Relaxed structures: WMoSSe3

In WMoSSe3, one Se atom in 12 (site 2 of 3) was replaced by P, Sb or I. All runs used one cell of 24 atoms, in which the atoms and the lattice relaxed.

P substituting for Se (site 2 of 3) in WMoSSe3 (P3m1), 1 in 12, relaxed in PBE+D3(BJ) (VASP):
{"group": "P3m1", "cell": {"a": 6.499, "c": 12.39}, "sites": [["Mo", "1a", 0, 0, 0.7511], ["Mo", "3d", 0.5003, 0.0006, 0.7503], ["P", "1a", 0, 0, 0.3724], ["S", "1a", 0, 0, 0.12], ["S", "3d", 0.0021, 0.5011, 0.1235], ["Se", "1b", "1/3", "2/3", 0.6153], ["Se", "1b", "1/3", "2/3", 0.8863], ["Se", "3d", 0.3311, 0.1656, 0.6146], ["Se", "3d", 0.334, 0.167, 0.8867], ["Se", "3d", 0.5005, 0.001, 0.3824], ["W", "1b", "1/3", "2/3", 0.2459], ["W", "3d", 0.3287, 0.1643, 0.2455]]}

Sb substituting for Se (site 2 of 3) in WMoSSe3 (P3m1), 1 in 12, relaxed in PBE+D3(BJ) (VASP):
{"group": "P3m1", "cell": {"a": 6.528, "c": 12.538}, "sites": [["Mo", "1a", 0, 0, 0.754], ["Mo", "3d", 0.0003, 0.5002, 0.7547], ["S", "1a", 0, 0, 0.1201], ["S", "3d", 0.0029, 0.5014, 0.1183], ["Sb", "1a", 0, 0, 0.3969], ["Se", "1b", "1/3", "2/3", 0.6202], ["Se", "1b", "1/3", "2/3", 0.8885], ["Se", "3d", 0.3329, 0.1665, 0.8883], ["Se", "3d", 0.3343, 0.1672, 0.6205], ["Se", "3d", 0.5001, 0.0002, 0.3744], ["W", "1b", "1/3", "2/3", 0.2389], ["W", "3d", 0.335, 0.1675, 0.2376]]}
